Relaxed structures from a DFT study of interstitial P in SiC (F-43m)

They can include metastable forms and reference structures, such as a clean host or a free molecule. Learned potentials proposed many of the starting structures, and made any amorphous part.

A periodic cell (C72PSi72, charge +2, atomic moments summing to 0.5 μB), relaxed in r2SCAN:
145
Lattice="-8.7134 -6.535 6.535 -8.7134 -6.535 -6.535 8.7134 -6.535 6.535" pbc="T T T"
C -9.751 -7.58 -5.446
Si -8.687 -8.714 -4.349
Si -6.355 -6.709 -4.157
C -9.798 -9.794 -3.272
C -5.441 -9.809 -3.258
C -7.615 -7.664 -3.207
C -5.393 -5.455 -3.176
Si -8.717 -10.892 -2.177
Si -10.896 -8.716 -2.179
Si -6.524 -8.754 -2.13
Si -4.314 -6.55 -2.112
Si -8.714 -6.539 -2.145
C -9.816 -11.973 -1.09
C -5.435 -11.969 -1.072
C -12.009 -9.821 -1.088
C -7.628 -9.823 -1.073
C -3.257 -9.805 -1.092
C -9.814 -7.636 -1.084
C -5.434 -7.641 -1.066
C -3.235 -5.445 -1.057
Si -8.727 -13.05 0.008
Si -4.347 -13.062 0.005
Si -10.903 -10.893 0.004
Si -6.532 -10.9 0.006
Si -2.186 -10.889 -0.002
Si -8.722 -8.728 -0.001
Si -4.346 -8.729 0.008
Si -6.531 -6.546 0.006
Si -2.152 -6.539 0.008
Si -4.339 -4.349 0.006
Si -2.157 -2.17 -0.006
C -9.826 -14.143 1.078
C -5.437 -14.15 1.087
C -12.008 -11.966 1.098
C -7.63 -11.972 1.084
C -3.253 -11.978 1.093
C -9.815 -9.808 1.089
C -5.434 -9.828 1.079
C -1.111 -9.776 1.091
C 1.107 -7.652 1.099
C -7.626 -7.642 1.078
C -3.259 -7.623 1.079
C -1.057 -5.453 1.086
C -5.439 -5.443 1.082
C -3.241 -3.254 1.088
C 1.103 -3.265 1.096
P 1.229 -11.843 1.212
Si -6.534 -8.755 2.138
Si -8.727 -6.557 2.146
Si -4.347 -6.543 2.148
Si -10.903 -13.069 2.184
Si -2.172 -13.051 2.185
Si -6.535 -13.048 2.155
Si -8.723 -10.9 2.172
Si -4.351 -10.898 2.183
Si -10.887 -8.72 2.188
Si -2.2 -8.686 2.189
Si 0.009 -6.54 2.188
Si -2.142 -4.355 2.155
Si 2.181 -4.363 2.189
Si -12.989 -10.9 2.305
Si 2.174 -8.638 2.303
Si -0.172 -10.717 2.381
C -7.641 -14.122 3.216
C -7.623 -9.823 3.248
C -5.43 -7.684 3.192
C -3.229 -5.454 3.217
C -11.985 -14.16 3.277
C -3.258 -14.158 3.263
C -9.81 -11.98 3.27
C -5.442 -11.99 3.266
C -1.127 -11.978 3.331
C -11.926 -9.791 3.336
C -3.264 -9.806 3.273
C -9.799 -7.628 3.262
C -1.087 -7.623 3.279
C 3.28 -7.574 3.335
C 1.09 -5.447 3.278
C 1.081 -9.752 3.359
Si -6.536 -6.639 4.215
Si -10.894 -15.25 4.348
Si -6.542 -15.18 4.256
Si -8.715 -13.064 4.348
Si -6.535 -10.902 4.347
Si -8.712 -8.748 4.324
Si -4.36 -8.723 4.346
Si -4.289 -4.357 4.259
Si -4.361 -13.082 4.357
Si -10.857 -10.893 4.394
Si -2.219 -10.89 4.405
Si 2.183 -10.889 4.406
Si -0.015 -8.673 4.422
Si 4.371 -8.702 4.386
Si -2.176 -6.531 4.353
Si 2.18 -6.504 4.395
Si 4.363 -4.361 4.361
C -7.778 -16.265 5.196
C -5.373 -5.586 5.21
C -9.793 -14.165 5.439
C -5.467 -14.194 5.449
C -7.617 -11.99 5.442
C -5.454 -9.805 5.434
C -7.6 -7.654 5.389
C -3.278 -7.619 5.436
C -3.296 -11.997 5.464
C 1.087 -11.985 5.464
C -9.77 -9.801 5.465
C -1.107 -9.797 5.467
C 3.278 -9.793 5.463
C 1.087 -7.595 5.478
C 5.463 -7.613 5.458
Si -6.573 -17.455 5.695
Si -8.772 -6.599 6.349
Si -8.711 -15.248 6.531
Si -6.539 -13.081 6.538
Si -2.188 -13.079 6.539
Si -8.687 -10.898 6.54
Si -4.384 -10.901 6.532
Si -0.011 -10.891 6.541
Si -6.53 -8.73 6.532
Si -2.199 -8.707 6.536
Si 2.18 -8.7 6.542
Si -4.355 -6.536 6.532
Si -4.349 -15.244 6.571
C -6.31 -17.142 7.34
C -3.268 -14.159 7.641
C -5.459 -11.99 7.627
C -1.099 -11.99 7.614
C -3.289 -9.814 7.601
C 1.082 -9.794 7.617
C -5.417 -7.652 7.624
C -5.338 -16.242 7.893
Si -4.368 -13.065 8.722
Si -2.213 -10.9 8.67
Si 2.175 -10.89 8.679
Si -4.332 -8.745 8.721
Si -0.022 -8.697 8.68
Si 4.375 -8.697 8.695
C -1.154 -9.789 9.722
C -3.277 -11.978 9.788
C 1.079 -11.994 9.761
C 3.27 -9.799 9.776
Si -0.108 -10.896 10.742
Si -2.204 -13.078 10.857
C -1.115 -11.963 11.923

A periodic cell (C72PSi72, charge +4, atomic moments summing to 0.2 μB), relaxed in r2SCAN:
145
Lattice="-8.7134 -6.535 6.535 -8.7134 -6.535 -6.535 8.7134 -6.535 6.535" pbc="T T T"
P -8.712 -6.533 -6.361
C -9.778 -7.601 -5.456
Si -8.686 -8.732 -4.329
Si -6.514 -6.559 -4.33
C -5.451 -9.796 -3.273
C -7.621 -7.624 -3.264
C -5.45 -5.442 -3.277
Si -13.028 -10.866 -2.187
Si -4.388 -10.876 -2.171
Si -10.882 -8.707 -2.184
Si -6.533 -8.717 -2.174
Si -8.711 -6.534 -2.176
Si -4.362 -6.537 -2.183
C -14.115 -11.95 -1.067
C -9.797 -11.975 -1.091
C -11.964 -9.79 -1.088
C -7.622 -9.807 -1.095
C -3.264 -9.807 -1.099
C -9.799 -7.621 -1.092
C -5.439 -7.629 -1.095
C -3.282 -5.454 -1.087
Si -13.03 -13.073 0.015
Si -4.392 -13.065 0.015
Si -10.884 -10.893 -0.005
Si -6.541 -10.892 0
Si -2.225 -10.842 0.04
Si -8.715 -8.73 -0.029
Si -4.359 -8.708 0.005
Si -0.002 -8.677 0.015
Si -6.514 -6.529 -0.029
Si -2.18 -6.533 0
Si -4.357 -4.353 -0.006
Si 0.007 -4.391 0.015
Si -2.194 -2.195 -0.004
C -9.801 -14.155 1.088
C -11.969 -11.974 1.093
C -7.622 -11.983 1.088
C -3.262 -11.987 1.076
C 1.069 -12.002 1.079
C -9.79 -9.794 1.098
C -5.443 -9.803 1.089
C -1.08 -9.806 1.077
C -7.598 -7.646 1.058
C -3.264 -7.627 1.087
C 1.095 -7.617 1.091
C -5.448 -5.452 1.097
C -1.09 -5.451 1.091
C -3.262 -3.262 1.09
C 1.084 -3.261 1.077
Si -8.71 -6.534 1.951
Si -10.929 -8.753 2.139
Si -8.706 -15.22 2.166
Si -10.887 -13.07 2.178
Si -6.536 -13.068 2.177
Si -2.195 -13.043 2.204
Si -13.069 -10.896 2.172
Si -8.717 -10.917 2.166
Si -4.357 -10.886 2.182
Si -0.024 -10.871 2.206
Si -6.521 -8.723 2.172
Si -2.178 -8.704 2.184
Si 2.174 -8.711 2.175
Si -4.327 -6.526 2.167
Si 0.003 -6.534 2.181
Si -2.169 -4.357 2.175
Si 2.182 -4.363 2.183
C -9.821 -16.315 3.263
C -5.444 -16.34 3.273
C -11.988 -14.152 3.261
C -7.621 -14.155 3.27
C -3.259 -14.161 3.258
C -9.802 -11.983 3.271
C -5.436 -11.986 3.26
C -1.088 -11.979 3.271
C -11.978 -9.798 3.274
C -7.601 -9.823 3.263
C -3.258 -9.807 3.263
C 1.091 -9.807 3.258
C -9.773 -7.597 3.296
C -5.421 -7.642 3.262
C -1.084 -7.625 3.263
C 3.262 -7.626 3.266
C -3.258 -5.442 3.267
C 1.089 -5.443 3.263
C -1.088 -3.261 3.259
Si -6.505 -15.211 4.349
Si -10.917 -10.927 4.35
Si 4.318 -8.737 4.348
Si -8.712 -6.533 4.315
Si -8.686 -17.209 4.359
Si -10.91 -15.217 4.363
Si -8.711 -13.069 4.358
Si -4.347 -13.065 4.351
Si -6.513 -10.921 4.363
Si -2.175 -10.886 4.361
Si 2.173 -10.895 4.351
Si -8.737 -8.929 4.359
Si -4.321 -8.727 4.364
Si 0 -8.709 4.352
Si -6.316 -6.507 4.359
Si -2.165 -6.533 4.356
Si 2.17 -6.534 4.355
Si 0.005 -4.359 4.352
C -9.804 -14.154 5.446
C -5.427 -14.149 5.447
C -7.619 -11.984 5.446
C -3.27 -11.973 5.44
C 1.09 -11.982 5.443
C -5.446 -9.796 5.436
C -1.087 -9.796 5.44
C 3.255 -9.812 5.447
C -3.258 -7.623 5.446
C 1.088 -7.627 5.443
C 3.262 -5.445 5.446
C -7.592 -16.297 5.468
C -9.83 -9.841 5.468
C 5.406 -7.653 5.468
C -7.691 -7.553 5.465
Si -6.515 -17.408 6.531
Si -4.352 -15.249 6.529
Si -6.528 -13.07 6.535
Si -2.195 -13.073 6.506
Si -4.35 -10.895 6.54
Si 0.006 -10.872 6.506
Si -2.169 -8.711 6.536
Si 2.175 -8.71 6.529
Si 0.002 -6.534 6.529
Si -6.484 -8.761 6.575
C -5.447 -16.341 7.625
C -3.26 -14.15 7.633
C -5.445 -11.976 7.622
C -1.111 -11.957 7.594
C -3.266 -9.8 7.625
C 1.08 -9.809 7.633
C -5.448 -7.615 7.611
C 3.26 -7.629 7.627
Si -4.383 -13.077 8.702
Si -2.188 -10.88 8.707
Si 2.22 -10.85 8.673
Si -4.352 -8.717 8.717
Si 4.36 -8.706 8.707
C -3.288 -11.962 9.797
C 1.065 -12.007 9.83
Si -2.393 -13.095 10.895
C -1.019 -12.049 12

A periodic cell (C36PSi36, charge +1), relaxed in r2SCAN:
73
Lattice="0 -4.3567 8.7134 8.7134 0 4.3567 -4.3567 8.7134 0" pbc="T T T"
C 1.064 1.105 1.09
C -1.17 3.265 1.066
P 1.281 4.072 1.762
Si -0.094 2.127 2.148
Si 2.144 0.027 2.161
Si -2.187 4.365 2.196
Si -0.103 6.615 2.185
C 3.275 1.096 3.235
C 1.074 -1.071 3.259
C -1.141 1.059 3.253
C 0.901 3.231 3.322
C -1.118 5.465 3.277
C 1.083 7.604 3.254
C 3.488 5.555 3.392
Si -0.019 0.004 4.336
Si 4.342 -0.013 4.348
Si 2.18 2.196 4.328
Si 6.508 2.153 4.346
Si 2.174 6.534 4.348
Si -0.066 4.389 4.393
Si -2.212 6.549 4.353
Si 4.461 4.36 4.456
C 3.251 -1.089 5.428
C 1.077 1.109 5.407
C 5.423 1.074 5.431
C -1.129 3.282 5.447
C 3.275 3.276 5.429
C -3.29 5.448 5.434
C 1.09 5.437 5.423
C 3.279 7.623 5.413
C 5.496 5.474 5.484
Si -0.017 -2.179 6.513
Si 2.155 0.003 6.5
Si 6.541 -0.02 6.484
Si -0.021 2.191 6.498
Si 4.345 2.168 6.527
Si -2.175 4.402 6.536
Si 2.173 4.355 6.519
Si -0.009 6.534 6.509
Si 4.36 6.548 6.529
C 5.495 -1.122 7.54
C -1.161 1.111 7.545
C 1.056 -1.062 7.579
C 3.249 1.059 7.622
C -3.237 3.327 7.619
C 1.077 3.26 7.596
C 5.428 3.262 7.613
C 3.277 5.432 7.599
C -1.096 5.478 7.616
Si -0.128 -0.001 8.604
Si 4.464 -0.018 8.585
Si 0.004 -4.341 8.701
Si 6.551 -2.204 8.683
Si 2.146 -2.112 8.741
Si -2.18 2.209 8.7
Si 2.149 2.175 8.701
Si 6.525 2.192 8.69
Si 4.351 4.348 8.7
Si -0.009 4.36 8.689
C 3.624 -1.273 9.656
C 0.813 1.227 9.696
C 5.528 -3.363 9.772
C 7.607 -1.097 9.777
C 5.427 1.082 9.774
C 3.281 3.222 9.801
C -1.137 3.327 9.786
Si 6.523 -0.007 10.842
Si 4.493 -2.316 10.863
Si 3.231 -0.044 10.896
Si 4.452 2.266 10.881
Si 2.209 4.305 10.885
C 7.614 -3.272 11.968
C 5.44 -1.093 11.959

A periodic cell (C36PSi36, charge +2, atomic moments summing to 0.5 μB), relaxed in r2SCAN:
73
Lattice="0 -4.3567 8.7134 8.7134 0 4.3567 -4.3567 8.7134 0" pbc="T T T"
C 1.093 1.09 1.054
C -1.085 3.251 1.078
Si 2.171 0.026 2.155
Si 0 2.156 2.154
Si -2.188 4.306 2.166
Si 2.252 4.307 2.213
Si 0.41 5.8 2.918
C 1.12 -1.1 3.23
C -1.081 1.075 3.24
C 3.286 1.089 3.22
C 1.096 7.605 3.22
C 1.087 3.236 3.269
C 3.329 5.432 3.251
C -1.18 5.277 3.409
Si 0.019 -0.005 4.326
Si 4.329 0.014 4.332
Si 2.204 2.156 4.346
Si 6.543 2.166 4.325
Si 4.412 4.336 4.343
Si -2.197 6.53 4.365
Si 2.271 6.482 4.376
Si -0.028 4.176 4.502
C 3.268 -1.08 5.399
C 1.1 1.078 5.42
C 5.456 1.064 5.398
C 3.301 3.256 5.407
C -3.281 5.444 5.433
C 1.088 5.426 5.423
C 5.484 5.44 5.439
C 3.287 7.625 5.424
C -1.137 3.171 5.505
Si 0.002 -2.17 6.512
Si 4.363 -2.14 6.481
Si 2.178 0 6.512
Si 6.543 -0.002 6.503
Si 0.01 2.131 6.53
Si 4.37 2.157 6.501
Si -2.201 4.354 6.516
Si 2.226 4.352 6.49
Si 4.386 6.527 6.513
C 1.099 3.284 7.539
C -1.116 5.513 7.527
C 1.087 -1.073 7.61
C 5.453 -1.083 7.58
C -1.081 1.071 7.621
C 3.274 1.079 7.591
C 5.444 3.233 7.599
C -3.269 3.263 7.606
C 3.289 5.445 7.588
Si 0.024 4.505 8.533
Si 2.244 2.232 8.64
Si 2.168 -2.163 8.682
Si 6.567 -2.146 8.66
Si -0.034 -0.028 8.69
Si 4.366 -0.004 8.682
Si 6.524 2.136 8.69
Si -2.187 2.161 8.666
Si -4.348 4.357 8.683
Si 4.384 4.359 8.675
C -1.132 3.385 9.647
C 5.459 -3.209 9.739
C 3.267 -1.09 9.77
C 7.647 -1.085 9.77
C 1.089 1.102 9.795
C 5.449 1.062 9.78
C 3.319 3.266 9.769
P 0.457 2.903 10.116
Si 2.24 4.402 10.796
Si 4.377 -2.163 10.859
Si 6.549 -0.016 10.861
Si 4.393 2.173 10.857
C 7.632 -3.268 11.954
C 5.469 -1.1 11.954

A periodic cell (C36PSi36, charge +5), relaxed in HSE06:
73
Lattice="0 -4.3567 8.7134 8.7134 0 4.3567 -4.3567 8.7134 0" pbc="T T T"
P -0.003 0.007 0.212
C 1.061 1.064 1.12
C -1.077 3.259 1.096
Si 2.191 -0.02 2.241
Si -0.027 2.195 2.235
Si 2.155 4.332 2.205
Si -2.165 4.359 2.179
Si -0.029 6.522 2.209
C 1.079 -1.099 3.314
C -1.096 1.096 3.306
C 3.254 1.091 3.296
C 1.082 3.256 3.291
C -1.106 5.431 3.302
C 3.244 5.406 3.322
C 1.049 7.6 3.323
Si 0.009 0.027 4.386
Si 4.318 0.001 4.398
Si -2.173 2.18 4.388
Si 2.172 2.179 4.389
Si 6.495 2.212 4.419
Si 4.359 4.325 4.403
Si 0.019 4.362 4.37
Si 2.164 6.521 4.381
Si -2.144 6.567 4.361
C 3.252 -1.099 5.5
C 1.093 1.091 5.481
C 5.45 1.072 5.457
C -1.064 3.255 5.472
C 3.268 3.258 5.476
C -3.294 5.414 5.503
C 1.092 5.454 5.474
C 5.439 5.454 5.458
C 3.284 7.655 5.467
Si 4.352 2.163 6.54
Si 2.168 4.348 6.535
Si 4.385 -2.159 6.561
Si 0.031 -1.965 6.569
Si 2.194 0.033 6.566
Si 6.519 0.03 6.593
Si 0.029 2.171 6.572
Si -1.96 4.384 6.57
Si 4.383 6.54 6.562
C -1.095 1.105 7.645
C 5.469 3.247 7.613
C 3.248 5.473 7.611
C 5.461 -1.088 7.655
C 1.114 -1.049 7.685
C 3.288 1.102 7.666
C -3.343 3.348 7.683
C 1.105 3.28 7.666
C -1.052 5.476 7.682
Si 4.36 4.36 8.511
Si 2.189 -2.165 8.749
Si 6.535 -2.171 8.739
Si 4.351 -0.019 8.734
Si 2.15 2.149 8.711
Si 0 0.033 8.76
Si -2.142 2.146 8.772
Si 0.01 4.348 8.753
C 5.435 -3.246 9.832
C 3.257 -1.094 9.836
C 7.614 -1.073 9.826
C 5.458 1.075 9.829
C -1.105 3.275 9.826
C 1.093 1.108 9.851
C 3.302 3.303 9.86
Si 4.33 -2.171 10.932
Si 6.537 0.001 10.935
Si 4.328 1.969 10.928
Si 1.97 4.335 10.932
Si 4.364 4.354 10.875
C 7.702 -3.343 12.027
C 5.455 -1.103 11.999

A periodic cell (C36PSi36, charge +4, net moment 1 μB), relaxed in HSE06:
73
Lattice="0 -4.3567 8.7134 8.7134 0 4.3567 -4.3567 8.7134 0" pbc="T T T"
P 0.007 -0.002 0.219
C 1.067 1.066 1.126
C -1.078 3.261 1.097
Si 2.192 -0.017 2.234
Si -0.025 2.197 2.23
Si 2.155 4.333 2.206
Si -2.167 4.36 2.178
Si -0.03 6.52 2.205
C 1.079 -1.095 3.31
C -1.094 1.095 3.302
C 3.257 1.089 3.296
C 1.081 3.256 3.296
C -1.106 5.431 3.304
C 3.244 5.404 3.328
C 1.049 7.596 3.325
Si 0.009 0.028 4.388
Si 4.324 0.001 4.401
Si -2.173 2.179 4.39
Si 2.175 2.178 4.39
Si 6.504 2.207 4.417
Si 4.361 4.324 4.405
Si 0.017 4.363 4.377
Si 2.171 6.525 4.389
Si -2.152 6.564 4.364
C 3.252 -1.1 5.495
C 1.094 1.093 5.48
C 5.453 1.073 5.457
C -1.069 3.254 5.474
C 3.267 3.257 5.476
C -3.29 5.42 5.501
C 5.44 5.449 5.459
C 1.092 5.456 5.475
C 3.287 7.649 5.476
Si 4.352 2.164 6.538
Si 2.169 4.348 6.535
Si 4.381 -2.158 6.56
Si 0.038 -1.964 6.554
Si 2.194 0.031 6.563
Si 6.521 0.027 6.588
Si 0.025 2.171 6.569
Si -1.97 4.396 6.56
Si 4.384 6.536 6.559
C -1.098 1.108 7.647
C 5.468 3.246 7.614
C 3.246 5.473 7.613
C 5.46 -1.088 7.653
C 1.114 -1.046 7.685
C 3.287 1.1 7.666
C -3.342 3.344 7.68
C 1.104 3.279 7.663
C -1.055 5.477 7.684
Si 4.36 4.362 8.517
Si 6.536 -2.17 8.745
Si 4.351 -0.02 8.739
Si 2.155 2.153 8.719
Si 2.183 -2.166 8.752
Si -0.002 0.034 8.761
Si -2.149 2.15 8.778
Si 0.01 4.349 8.755
C 5.435 -3.247 9.831
C 3.256 -1.096 9.838
C 7.612 -1.067 9.822
C 1.094 1.107 9.85
C 5.458 1.075 9.827
C -1.102 3.275 9.825
C 3.293 3.295 9.862
Si 4.335 -2.17 10.93
Si 6.537 0.004 10.931
Si 4.316 1.971 10.918
Si 1.972 4.324 10.92
Si 4.353 4.362 10.875
C 7.703 -3.341 12.031
C 5.459 -1.104 12

A periodic cell (C36PSi36, charge +3), relaxed in HSE06:
73
Lattice="0 -4.3567 8.7134 8.7134 0 4.3567 -4.3567 8.7134 0" pbc="T T T"
P -3.912 8.267 0.542
C 1.116 1.089 1.135
C -1.082 3.261 1.093
Si -0.012 2.192 2.191
Si -2.17 4.337 2.192
Si 2.157 4.335 2.196
Si -0.013 6.531 2.216
Si 2.217 -0.022 2.251
C 1.084 -1.106 3.332
C -1.085 1.103 3.266
C 3.275 1.098 3.316
C 1.085 3.256 3.282
C -1.11 5.436 3.312
C 3.25 5.413 3.313
C 1.063 7.63 3.306
Si 0.006 0.044 4.362
Si 4.34 0.011 4.405
Si -2.167 2.172 4.369
Si 2.176 2.185 4.386
Si 6.528 2.188 4.375
Si 4.361 4.322 4.396
Si 0.023 4.359 4.367
Si 2.172 6.541 4.371
Si -2.166 6.558 4.394
C 3.255 -1.09 5.494
C 1.089 1.1 5.473
C 5.456 1.092 5.46
C -1.062 3.247 5.455
C 3.262 3.266 5.475
C -3.326 5.404 5.549
C 5.441 5.407 5.476
C 1.097 5.455 5.463
C 3.261 7.599 5.492
Si 4.378 -2.16 6.547
Si -0.057 -1.946 6.52
Si 4.356 2.18 6.544
Si -1.995 4.371 6.536
Si 2.178 4.357 6.547
Si 2.182 0.034 6.561
Si 6.533 0.025 6.552
Si 0.02 2.171 6.574
Si 4.388 6.503 6.586
C 1.082 -1.053 7.647
C 5.451 -1.076 7.627
C -3.27 3.27 7.605
C 5.456 3.254 7.645
C -1.079 5.469 7.648
C -1.099 1.107 7.654
C 3.273 1.117 7.666
C 1.1 3.283 7.662
C 3.251 5.443 7.661
Si 4.356 4.35 8.619
Si 2.164 -2.164 8.72
Si 6.519 -2.152 8.723
Si 4.346 -0.014 8.719
Si 2.151 2.174 8.739
Si -0.015 4.356 8.727
Si -0.007 0.027 8.751
Si -2.155 2.152 8.82
C 5.369 -3.221 9.771
C 3.245 -1.086 9.812
C 7.587 -1.003 9.766
C 1.09 1.106 9.849
C 5.45 1.079 9.805
C -1.065 3.273 9.837
C 3.298 3.323 9.92
Si 4.318 -2.155 10.917
Si 6.521 0.019 10.928
Si 4.331 1.992 10.908
Si 1.946 4.419 10.888
Si 4.305 4.407 11.106
C 7.533 -3.17 11.824
C 5.441 -1.091 11.992

A periodic cell (C36PSi36, charge +2, net moment 1 μB), relaxed in HSE06:
73
Lattice="0 -4.3567 8.7134 8.7134 0 4.3567 -4.3567 8.7134 0" pbc="T T T"
C -1.121 3.283 1.117
P 1.219 1.207 1.224
Si -2.225 4.365 2.204
Si 0.016 6.473 2.195
Si 2.166 4.408 2.296
Si 2.347 -0.202 2.386
Si -0.185 2.338 2.388
C 1.073 -1.143 3.336
C -1.15 1.067 3.315
C 1.077 3.302 3.343
C -1.105 5.422 3.294
C 3.274 5.473 3.334
C 1.077 7.597 3.287
C 3.305 1.058 3.357
Si -0.031 -0.008 4.371
Si 4.385 -0.028 4.415
Si 2.171 2.181 4.383
Si 6.534 2.162 4.403
Si 4.355 4.347 4.397
Si -0.011 4.365 4.404
Si -2.202 6.477 4.396
Si 2.191 6.544 4.38
C 1.058 1.107 5.421
C -1.102 3.201 5.405
C 1.12 5.438 5.439
C 3.245 -1.123 5.461
C 5.449 1.071 5.482
C 3.261 3.247 5.468
C -3.311 5.395 5.453
C 5.425 5.449 5.473
C 3.287 7.663 5.47
Si -0.143 -2.203 6.412
Si -2.209 4.228 6.437
Si 2.151 0.047 6.459
Si -0.021 2.163 6.542
Si 2.171 4.334 6.547
Si 0.042 6.513 6.476
Si 6.514 -0.004 6.561
Si 4.337 2.15 6.554
Si 4.347 6.527 6.557
C 0.904 -1.034 7.389
C -1.042 5.281 7.419
C 5.389 -1.117 7.622
C 3.228 1.038 7.638
C -1.103 1.075 7.635
C -3.27 3.216 7.6
C 1.069 3.247 7.63
C 5.415 3.243 7.637
C 3.237 5.439 7.627
Si 2.114 -2.221 7.879
Si 6.472 -2.198 8.692
Si -0.018 -0.019 8.722
Si -2.193 2.145 8.731
Si 2.153 2.149 8.718
Si 6.478 2.141 8.735
Si -0.022 4.326 8.72
Si 4.309 4.324 8.704
Si 4.341 -0.017 8.753
C 2.387 -1.907 9.527
C 7.529 -1.093 9.745
C 5.391 -3.276 9.803
C 1.101 1.034 9.813
C 5.413 1.066 9.824
C -1.069 3.206 9.819
C 3.232 3.241 9.806
C 3.366 -1.018 10.069
Si 6.513 -0.014 10.91
Si 4.322 2.143 10.889
Si 2.121 4.325 10.87
Si 4.424 -2.208 11.018
C 7.564 -3.274 11.942
C 5.483 -1.095 12.054
Si 4.269 4.277 12.904

A periodic cell (C36PSi36, charge +1), relaxed in HSE06:
73
Lattice="0 -4.3567 8.7134 8.7134 0 4.3567 -4.3567 8.7134 0" pbc="T T T"
C -1.109 3.269 1.106
P 1.14 1.103 1.259
Si 2.072 4.282 2.178
Si -2.208 4.358 2.188
Si 0.029 6.477 2.185
Si 2.348 -0.216 2.386
Si -0.184 2.31 2.41
C 1.072 -1.163 3.339
C -1.179 1.07 3.349
C 3.312 1.071 3.325
C -1.1 5.425 3.285
C 3.231 5.399 3.269
C 1.095 7.597 3.272
C 1.031 3.311 3.407
Si -0.029 -0.009 4.368
Si 4.402 -0.019 4.389
Si 2.165 2.194 4.366
Si 6.54 2.161 4.378
Si 4.34 4.334 4.356
Si -0.037 4.369 4.437
Si -2.191 6.476 4.398
Si 2.18 6.501 4.354
C 3.273 -1.108 5.436
C 1.06 1.121 5.395
C 5.462 1.074 5.466
C -1.134 3.241 5.471
C 3.267 3.25 5.454
C -3.292 5.393 5.454
C 1.099 5.438 5.456
C 5.425 5.43 5.451
C 3.264 7.615 5.457
Si 2.166 0.066 6.415
Si -0.051 -2.201 6.453
Si -0.025 2.159 6.54
Si 4.356 2.168 6.533
Si -2.221 4.302 6.525
Si 2.172 4.333 6.538
Si 0.044 6.53 6.495
Si 4.351 6.51 6.544
Si 6.531 -0.005 6.552
C 1.02 -0.999 7.385
C 5.436 -1.105 7.612
C -1.098 1.053 7.628
C 3.241 1.072 7.595
C -3.286 3.195 7.603
C 1.07 3.249 7.618
C 5.43 3.247 7.632
C -1.063 5.397 7.555
C 3.252 5.425 7.623
Si 2.318 -1.948 8.186
Si 6.511 -2.2 8.696
Si 0.028 -0.043 8.716
Si 4.338 -0.018 8.673
Si -2.186 2.133 8.72
Si 2.164 2.16 8.703
Si -0.005 4.326 8.725
Si 4.333 4.325 8.708
Si 6.462 2.151 8.767
C 5.443 -3.309 9.791
C 1.888 -1.686 9.825
C 3.351 -1.162 9.842
C 7.574 -1.108 9.775
C 5.388 1.031 9.816
C 1.095 1.069 9.785
C -1.06 3.198 9.813
C 3.256 3.231 9.796
Si 4.423 -2.237 10.93
Si 6.517 -0.029 10.899
Si 4.308 2.111 10.887
Si 2.162 4.316 10.865
C 7.595 -3.275 11.941
C 5.458 -1.116 12.007
Si 4.26 4.25 12.927

A periodic cell (C36PSi36, net moment 1 μB), relaxed in HSE06:
73
Lattice="0 -4.3567 8.7134 8.7134 0 4.3567 -4.3567 8.7134 0" pbc="T T T"
C -1.103 3.266 1.12
P 1.192 1.168 1.227
Si 2.142 4.321 2.216
Si -2.208 4.352 2.192
Si 0.029 6.473 2.188
Si 2.337 -0.203 2.377
Si -0.165 2.299 2.398
C 1.065 -1.153 3.335
C -1.173 1.069 3.343
C 3.31 1.056 3.346
C -1.101 5.418 3.285
C 3.248 5.451 3.312
C 1.089 7.594 3.279
C 1.059 3.304 3.368
Si -0.037 -0.012 4.372
Si 4.388 -0.034 4.397
Si 2.168 2.188 4.365
Si 6.55 2.157 4.397
Si 4.346 4.341 4.37
Si -0.018 4.363 4.415
Si -2.198 6.476 4.388
Si 2.189 6.529 4.372
C 3.254 -1.12 5.428
C 1.056 1.122 5.399
C -1.123 3.229 5.44
C -3.305 5.385 5.44
C 1.107 5.441 5.445
C 5.454 1.065 5.474
C 3.265 3.247 5.457
C 5.426 5.437 5.463
C 3.273 7.641 5.468
Si -0.103 -2.211 6.424
Si 2.149 0.046 6.437
Si -0.028 2.161 6.543
Si 4.342 2.153 6.545
Si -2.214 4.281 6.5
Si 2.166 4.332 6.537
Si 0.026 6.52 6.497
Si 6.521 -0.009 6.565
Si 4.345 6.519 6.551
C 0.912 -1.019 7.335
C -1.062 5.342 7.502
C 5.417 -1.117 7.61
C -1.094 1.057 7.638
C 3.231 1.057 7.617
C -3.279 3.204 7.603
C 1.067 3.249 7.623
C 5.424 3.238 7.63
C 3.242 5.425 7.622
Si 2.301 -1.942 7.994
Si 6.481 -2.205 8.688
Si 0.035 -0.06 8.718
Si 4.314 -0.059 8.723
Si -2.184 2.139 8.723
Si 2.16 2.156 8.706
Si -0.028 4.329 8.717
Si 4.322 4.317 8.7
Si 6.466 2.144 8.76
C 2.053 -1.703 9.671
C 7.537 -1.111 9.748
C 5.413 -3.301 9.801
C 5.397 1.04 9.823
C 1.106 1.059 9.797
C -1.062 3.196 9.821
C 3.248 3.233 9.8
C 3.391 -1.076 10.048
Si 6.517 -0.026 10.907
Si 4.315 2.123 10.894
Si 2.143 4.314 10.87
Si 4.429 -2.222 10.995
C 7.579 -3.286 11.941
C 5.488 -1.111 12.047
Si 4.283 4.274 12.932
